Tetragonal MgCdHg2Te4 from first principles

The starting structure is a calculated one from the Alexandria database (agm004872526).

We optimised the atoms and lattice with plane-wave PBEsol in VASP, keeping the symmetry. For comparison we relaxed it with the hybrid HSE06 (VASP) and the machine-learned potential PET-MAD-S 1.6+D3(BJ).

Computing times, on virtual CPUs of a shared AMD EPYC server
Method | k-points | One run
PBEsol (VASP) | 5×5×5 | 2.4 min on 1 CPU
r2SCAN (VASP) | 5×5×5 | 3.1 min on 2 CPUs
MGGAC (VASP) | 5×5×5 | 5.8 min on 2 CPUs
B3LYP (VASP) | 3×3×3 | 3 min on 16 CPUs
HSE06 (VASP) | 3×3×3 | 3.8 min on 16 CPUs
PET-MAD-S 1.6+D3(BJ) | n/a | under 1 s on 1 CPU
One run is the wall time to compute the 8-atom cell from scratch, at fixed geometry with those k-points, plus any analysis of its bands, orbitals and charges, which differs between methods. Semilocal runs correct the energies, forces and stresses of B3LYP (VASP) and HSE06 (VASP) for a coarse k-mesh, and a single run's time leaves them out.

Spin-orbit coupling is left out of the properties listed below, though the crystal holds Hg and Te. The HSE06 k-mesh is coarse, which can put its gap about 0.05 eV off.

Band gap (eV): PBEsol gives 0.28, HSE06 gives 1.05
Formation energy (eV/atom): PBEsol gives −0.363, HSE06 gives −0.538, PET-MAD-S 1.6+D3(BJ) gives −0.495
Volume per atom (Å³): PBEsol gives 34.19, HSE06 gives 34.94, PET-MAD-S 1.6+D3(BJ) gives 34.34
Bulk modulus (GPa): PBEsol gives 40, PET-MAD-S 1.6+D3(BJ) gives 40
Harmonic-mean electron mass (m_e): HSE06 gives 0.080
Harmonic-mean hole mass (m_e): HSE06 gives 0.20

The PBEsol gap is so narrow that the bands may be crossed or inverted. MGGAC in the program VASP disagrees on the band gap, giving 1.60 eV.

At 0 K, PBEsol finds no imaginary vibration at the zone centre.

The crystal is tetragonal (I-42m). Its primitive cell in extended XYZ format, in Å:
8
Lattice="-3.2508 3.2508 6.4705 3.2508 -3.2508 6.4705 3.2508 3.2508 -6.4705" pbc="T T T"
Mg 0 0 0
Cd 0 0 6.471
Te -1.635 1.635 8.07
Te 1.635 1.635 4.871
Te 1.635 -1.635 8.07
Te 1.616 1.616 -1.599
Hg 3.251 0 3.235
Hg 0 3.251 3.235

Mg has 4 Te at 2.79 Å; Cd has 4 Te at 2.81 Å; Hg has 4 Te at 2.82 Å.